Relaxed structures: LuSc3Ga2Al2O12

A uniaxial stress strained LuSc3Ga2Al2O12 along [0001]. Positive strain is tensile. The atoms and the rest of the lattice relaxed, so that the only stress is the imposed one.

LuSc3Ga2Al2O12 (R3), -1.2% uniaxial strain along [0001], relaxed in PBE:
{"group": "R3", "cell": {"a": 5.213, "c": 27.022}, "sites": [["Al", "3a", 0, 0, 0.1756], ["Al", "3a", 0, 0, 0.6751], ["Ga", "3a", 0, 0, 0.4289], ["Ga", "3a", 0, 0, 0.927], ["Lu", "3a", 0, 0, 0.064], ["O", "9b", 0.0091, 0.3807, 0.5427], ["O", "9b", 0.0102, 0.4048, 0.0421], ["O", "9b", 0.0233, 0.6321, 0.2942], ["O", "9b", 0.0252, 0.6375, 0.7948], ["Sc", "3a", 0, 0, 0.3196], ["Sc", "3a", 0, 0, 0.5682], ["Sc", "3a", 0, 0, 0.8201]]}

LuSc3Ga2Al2O12 (R3), +1.2% uniaxial strain along [0001], relaxed in PBE:
{"group": "R3", "cell": {"a": 5.19, "c": 27.679}, "sites": [["Al", "3a", 0, 0, 0.3253], ["Al", "3a", 0, 0, 0.8244], ["Ga", "3a", 0, 0, 0.0729], ["Ga", "3a", 0, 0, 0.5711], ["Lu", "3a", 0, 0, 0.9345], ["O", "9b", 0.0456, 0.3421, 0.791], ["O", "9b", 0.0522, 0.6944, 0.5387], ["O", "9b", 0.0561, 0.699, 0.0396], ["O", "9b", 0.0692, 0.343, 0.2918], ["Sc", "3a", 0, 0, 0.1785], ["Sc", "3a", 0, 0, 0.4308], ["Sc", "3a", 0, 0, 0.6793]]}

LuSc3Ga2Al2O12 (R3), +2.4% uniaxial strain along [0001], relaxed in PBE:
{"group": "R3", "cell": {"a": 5.179, "c": 28.007}, "sites": [["Al", "3a", 0, 0, 0.3255], ["Al", "3a", 0, 0, 0.8244], ["Ga", "3a", 0, 0, 0.0728], ["Ga", "3a", 0, 0, 0.571], ["Lu", "3a", 0, 0, 0.9338], ["O", "9b", 0.0446, 0.3419, 0.7912], ["O", "9b", 0.0511, 0.6936, 0.5388], ["O", "9b", 0.0551, 0.6979, 0.0398], ["O", "9b", 0.0677, 0.3427, 0.2921], ["Sc", "3a", 0, 0, 0.1778], ["Sc", "3a", 0, 0, 0.4303], ["Sc", "3a", 0, 0, 0.6787]]}

LuSc3Ga2Al2O12 (R3), +2.4% uniaxial strain along [0001], other dimensions held, relaxed in PBE:
{"group": "R3", "cell": {"a": 5.201, "c": 28.007}, "sites": [["Al", "3a", 0, 0, 0.3254], ["Al", "3a", 0, 0, 0.8242], ["Ga", "3a", 0, 0, 0.0725], ["Ga", "3a", 0, 0, 0.5707], ["Lu", "3a", 0, 0, 0.9337], ["O", "9b", 0.0444, 0.342, 0.7913], ["O", "9b", 0.0509, 0.6933, 0.5388], ["O", "9b", 0.055, 0.6975, 0.0399], ["O", "9b", 0.067, 0.3427, 0.2922], ["Sc", "3a", 0, 0, 0.1777], ["Sc", "3a", 0, 0, 0.4303], ["Sc", "3a", 0, 0, 0.6787]]}
